Relaxed structures: KCdN3O6

In KCdN3O6, one K atom in 4 was replaced by Mg or Sr. All runs used one cell of 44 atoms, in which the atoms and the lattice relaxed.

KCdN3O6 (R3), relaxed in r2SCAN:
{"group": "R3", "cell": {"a": 7.583, "c": 9.042}, "sites": [["Cd", "3a", 0, 0, 0.5313], ["K", "3a", 0, 0, 0.0037], ["N", "9b", 0.0547, 0.5008, 0.0205], ["O", "9b", 0.0003, 0.2328, 0.7153], ["O", "9b", 0.0431, 0.5941, 0.9116]]}

KCdN3O6 (R3), relaxed in r2SCAN+D3(BJ):
{"group": "R3", "cell": {"a": 7.547, "c": 8.969}, "sites": [["Cd", "3a", 0, 0, 0.5315], ["K", "3a", 0, 0, 0.0026], ["N", "9b", 0.0555, 0.5007, 0.0204], ["O", "9b", 0.0015, 0.2343, 0.7157], ["O", "9b", 0.0432, 0.5953, 0.9115]]}

Mg substituting for K in KCdN3O6 (R3), 1 in 4, spin-polarized, relaxed in r2SCAN:
{"group": "R3", "cell": {"a": 14.769, "c": 9.532}, "sites": [["Cd", "3a", 0, 0, 0.537], ["Cd", "9b", 0.172, 0.3475, 0.8531], ["K", "9b", 0.1606, 0.3369, 0.3437], ["Mg", "3a", 0, 0, 0.1277], ["N", "9b", 0.0837, 0.4018, 0.6873], ["N", "9b", 0.093, 0.8875, 0.6753], ["N", "9b", 0.1341, 0.0961, 0.3591], ["N", "9b", 0.1523, 0.6906, 0.684], ["O", "9b", 0.0018, 0.8709, 0.6889], ["O", "9b", 0.0026, 0.7466, 0.936], ["O", "9b", 0.0106, 0.4148, 0.7304], ["O", "9b", 0.0287, 0.893, 0.0125], ["O", "9b", 0.0456, 0.1937, 0.5868], ["O", "9b", 0.11, 0.4261, 0.5637], ["O", "9b", 0.1328, 0.0398, 0.253], ["O", "9b", 0.1536, 0.7067, 0.041]]}

Mg substituting for K in KCdN3O6 (R3), 1 in 4, spin-polarized, relaxed in PBEsol:
{"group": "R3", "cell": {"a": 14.785, "c": 9.562}, "sites": [["Cd", "3a", 0, 0, 0.5344], ["Cd", "9b", 0.1722, 0.3482, 0.8505], ["K", "9b", 0.1618, 0.3389, 0.3468], ["Mg", "3a", 0, 0, 0.1273], ["N", "9b", 0.083, 0.4031, 0.6891], ["N", "9b", 0.094, 0.8883, 0.6753], ["N", "9b", 0.1333, 0.0965, 0.3575], ["N", "9b", 0.1518, 0.6907, 0.6835], ["O", "9b", 0.0023, 0.8708, 0.6872], ["O", "9b", 0.0032, 0.7465, 0.9357], ["O", "9b", 0.011, 0.4176, 0.7322], ["O", "9b", 0.0279, 0.8924, 0.0127], ["O", "9b", 0.0442, 0.194, 0.5881], ["O", "9b", 0.1088, 0.4257, 0.5652], ["O", "9b", 0.1325, 0.0401, 0.2526], ["O", "9b", 0.1526, 0.7041, 0.0391]]}

Mg substituting for K in KCdN3O6 (R3), 1 in 4, spin-polarized, relaxed in r2SCAN+D3(BJ):
{"group": "R3", "cell": {"a": 14.69, "c": 9.455}, "sites": [["Cd", "3a", 0, 0, 0.5377], ["Cd", "9b", 0.1717, 0.3464, 0.8536], ["K", "9b", 0.1605, 0.336, 0.3414], ["Mg", "3a", 0, 0, 0.127], ["N", "9b", 0.084, 0.4007, 0.6868], ["N", "9b", 0.0924, 0.8869, 0.6757], ["N", "9b", 0.1344, 0.0963, 0.3603], ["N", "9b", 0.1517, 0.691, 0.6839], ["O", "9b", 0.001, 0.8707, 0.6907], ["O", "9b", 0.0011, 0.7444, 0.9352], ["O", "9b", 0.0096, 0.4126, 0.7296], ["O", "9b", 0.0295, 0.8925, 0.012], ["O", "9b", 0.0464, 0.1939, 0.5857], ["O", "9b", 0.112, 0.4268, 0.5632], ["O", "9b", 0.1331, 0.0398, 0.2532], ["O", "9b", 0.1534, 0.7076, 0.0436]]}

Sr substituting for K in KCdN3O6 (R3), 1 in 4, spin-polarized, relaxed in r2SCAN:
{"group": "R3", "cell": {"a": 15.043, "c": 9.047}, "sites": [["Cd", "3a", 0, 0, 0.5288], ["Cd", "9b", 0.0004, 0.4997, 0.5321], ["K", "9b", 0.1616, 0.8263, 0.3389], ["N", "9b", 0.0823, 0.8888, 0.6884], ["N", "9b", 0.0856, 0.3883, 0.6841], ["N", "9b", 0.1155, 0.6946, 0.6877], ["N", "9b", 0.1379, 0.0855, 0.3527], ["O", "9b", 0.0443, 0.3364, 0.0348], ["O", "9b", 0.0449, 0.8466, 0.0343], ["O", "9b", 0.0507, 0.6812, 0.5913], ["O", "9b", 0.0624, 0.1894, 0.5756], ["O", "9b", 0.1136, 0.1133, 0.7201], ["O", "9b", 0.1373, 0.4482, 0.5832], ["O", "9b", 0.1399, 0.0399, 0.236], ["O", "9b", 0.1712, 0.7275, 0.0558], ["Sr", "3a", 0, 0, 0.0342]]}

Sr substituting for K in KCdN3O6 (R3), 1 in 4, spin-polarized, relaxed in PBEsol:
{"group": "R3", "cell": {"a": 15.007, "c": 9.171}, "sites": [["Cd", "3a", 0, 0, 0.5273], ["Cd", "9b", 0.0009, 0.4996, 0.5287], ["K", "9b", 0.1629, 0.8235, 0.3479], ["N", "9b", 0.0825, 0.8878, 0.6859], ["N", "9b", 0.086, 0.3882, 0.6816], ["N", "9b", 0.1163, 0.6943, 0.6883], ["N", "9b", 0.1393, 0.084, 0.3557], ["O", "9b", 0.0425, 0.3375, 0.0274], ["O", "9b", 0.0432, 0.8491, 0.0313], ["O", "9b", 0.0492, 0.6792, 0.5954], ["O", "9b", 0.0635, 0.1921, 0.5749], ["O", "9b", 0.1151, 0.1143, 0.7147], ["O", "9b", 0.1391, 0.0397, 0.238], ["O", "9b", 0.1397, 0.4499, 0.5845], ["O", "9b", 0.1734, 0.7315, 0.0577], ["Sr", "3a", 0, 0, 0.0456]]}

Sr substituting for K in KCdN3O6 (R3), 1 in 4, spin-polarized, relaxed in r2SCAN+D3(BJ):
{"group": "R3", "cell": {"a": 14.987, "c": 8.953}, "sites": [["Cd", "3a", 0, 0, 0.5289], ["Cd", "9b", 0.1661, 0.3334, 0.8662], ["K", "9b", 0.1617, 0.8276, 0.3362], ["N", "9b", 0.0824, 0.8887, 0.6894], ["N", "9b", 0.0853, 0.3881, 0.6848], ["N", "9b", 0.1156, 0.6951, 0.6871], ["N", "9b", 0.1371, 0.0865, 0.3518], ["O", "9b", 0.0449, 0.3366, 0.0374], ["O", "9b", 0.0453, 0.8459, 0.0359], ["O", "9b", 0.0511, 0.6822, 0.5895], ["O", "9b", 0.0622, 0.1893, 0.5756], ["O", "9b", 0.1133, 0.1131, 0.7223], ["O", "9b", 0.1371, 0.4479, 0.5825], ["O", "9b", 0.1398, 0.0397, 0.2353], ["O", "9b", 0.1698, 0.7254, 0.0559], ["Sr", "3a", 0, 0, 0.0299]]}
